Computed properties of Ta2Mo2CN (P-3m1)

The starting structure is that of Ta2N (P-3m1), with 1/2 of the N replaced by C and 1/2 of the Ta replaced by Mo in one ordered arrangement.

How was it computed?
r2SCAN: meta-GGA DFT (our DFT code), gave the structure
HSE06: hybrid DFT (our DFT code), relaxed for itself

Computing times, on virtual CPUs of a shared AMD EPYC server
Method | k-points | One run
r2SCAN (our DFT code) | 13×13×4 | 42 s on 1 CPU
r2SCAN+SOC (our DFT code) | 13×13×4 | 1.7 min on 1 CPU
HSE06 (our DFT code) | 11×11×3 | 67 s on 2 CPUs
PBEsol+DMFT (w2dynamics) | 16×16×6 | not given
One run is the wall time to compute the 6-atom cell from scratch, at fixed geometry with those k-points, plus any analysis of its bands, orbitals and charges, which differs between methods. DMFT's k-points and times are for primitive cells, which can have fewer atoms, and one run covers its bands and all the iterations of its loop.

The formation energy's elemental references include diamond-cubic C. The plasma energy is the unscreened one, from the bands' slopes on the Fermi surface, which was sampled on a fine grid of its own, and not on the k-mesh. It is not the plasmon's energy, which is shifted by transitions between bands. Among metals that have been measured, Drude fits to optical data mostly come within 10% of such values for simple and noble metals. They are up to about 40% lower for transition metals and their compounds, and lower still for strongly correlated ones. The mean over directions is a root mean square. Spin-orbit coupling can matter with Ta: in tests on metals with 5d elements, it lowered the plasma energy by 5% typically and 17% at most. The product ρλ of resistivity and mean free path follows from the Fermi surface alone, which was sampled on a fine grid of its own, and not on the k-mesh. It assumes one mean free path λ for all electrons, and gives neither ρ nor λ by itself. The smaller it is, the less resistivity a thin film's or wire's surfaces add. As a guide to real films it is rough: among metals that have been measured, fits to resistivity against thickness match it for some, and are larger for most, at times tenfold. The mean over directions is a harmonic one. Spin-orbit coupling can matter with Ta: in tests on W and Pt, it raised ρλ by 10 to 25%. HSE06 tends to make a metal's bands too wide and its moments too large, so a GGA is often nearer to measurement.

What does the calculation predict?
Method | Formation energy (eV/atom) | Volume per atom (Å³) | Drude plasma energy (mean over directions), in eV | Resistivity times mean free path, ρλ (mean over directions), in 10⁻¹⁶ Ω m²
r2SCAN | −0.426 | 13.06 | 4.87 | 10.2
HSE06 | −0.404 | 12.91 | n/a | n/a

It has no band gap in r2SCAN, and the states at the Fermi level are mainly Mo d and Ta d. It has none in HSE06 either. Local-orbital PBEsol in the program SIESTA disagrees on the formation energy, giving −0.546 eV/atom. Dynamical mean-field theory (PBEsol+DMFT in w2dynamics; U = 3.7 eV and J = 0.53 eV on Mo d; a static U of 6 eV on N p) describes the paramagnet at 600 K. Such results depend on U and J, and some true Mott insulators stay metals. The paramagnet is a Fermi liquid. It has a mass enhancement of 1.1 and no large unscreened d moment.

What is known of its stability?
At 0 K, PBEsol in our DFT code finds an imaginary vibration in a supercell of 300 atoms, which may only come from too few k-points, though PBEsol in the program VASP finds no imaginary vibration at the zone centre.

Where are the atoms?
The crystal is trigonal (P-3m1). Its primitive cell in POSCAR format:
Ta2Mo2CN
1.0
3.0972 0 0
-1.5486 2.6822 0
0 0 9.4348
C N Mo Ta
1 1 2 2
Direct
0 0 0.5
0 0 0
0.3333 0.6667 0.1184
0.6667 0.3333 0.8816
0.6667 0.3333 0.3686
0.3333 0.6667 0.6314